Relaxed structures: Ga2AsSb

In Ga2AsSb, one As atom in 6 (site 1 of 2) was replaced by Ge or Sn. All runs used one cell of 24 atoms, in which the atoms and the lattice relaxed.

Ge substituting for As (site 1 of 2) in Ga2AsSb (Pmm2), 1 in 6, relaxed in PBE (GPAW):
24
Lattice="0.0208 -5.9883 -4.2249 0.0208 -5.9883 4.2249 -12.7251 0.0444 0" pbc="T T T"
Ga -2.284 -8.89 -2.112
Ga -10.406 -8.84 -2.112
As -8.308 -7.466 -2.112
As -4.345 -7.453 -2.112
Sb 0.023 -7.489 -2.112
Ga -6.321 -3.021 -2.112
Ga 0.024 -11.892 -0.011
Sb -10.437 -10.454 -0.002
As -6.32 -10.465 0.015
Sb -2.209 -10.47 0.019
Ga -4.4 -6.077 0.032
Ga -8.297 -6.049 0.008
Ga 0.003 -5.904 0.011
Sb -10.458 -4.465 0.002
As -6.341 -4.477 -0.015
Sb -2.23 -4.482 -0.019
Ga -8.318 -0.06 -0.008
Ga -4.421 -0.088 -0.032
Ga -10.403 -8.851 2.112
Ga -2.297 -8.841 2.112
Sb -12.681 -7.464 2.112
As -8.318 -7.476 2.112
Ge -4.332 -7.462 2.112
Ga -6.337 -3.061 2.112

Sn substituting for As (site 1 of 2) in Ga2AsSb (Pmm2), 1 in 6, relaxed in PBE (GPAW):
24
Lattice="0.0035 -6.0008 -4.2565 0.0035 -6.0008 4.2565 -12.8802 0.0075 0" pbc="T T T"
Ga -4.467 -6.028 -4.181
Ga -10.565 -8.889 -2.128
Ga -2.327 -8.91 -2.128
As -8.456 -7.512 -2.128
As -4.433 -7.505 -2.128
Sb -0.005 -7.507 -2.128
Ga -6.504 -3.083 -2.128
Ga -4.467 -6.028 -0.075
Ga 0.005 -11.912 -0.004
Sb -10.605 -10.508 -0.002
As -6.473 -10.52 0.013
Sb -2.249 -10.498 0.018
Ga -8.433 -6.097 0.009
Ga 0.002 -5.911 0.004
Sb -10.609 -4.507 0.002
As -6.477 -4.52 -0.013
Sb -2.252 -4.498 -0.018
Ga -8.437 -0.096 -0.009
Ga -10.541 -8.907 2.128
Ga -2.175 -8.89 2.128
Sb -12.794 -7.5 2.128
As -8.484 -7.523 2.128
Sn -4.391 -7.508 2.128
Ga -6.448 -3.085 2.128
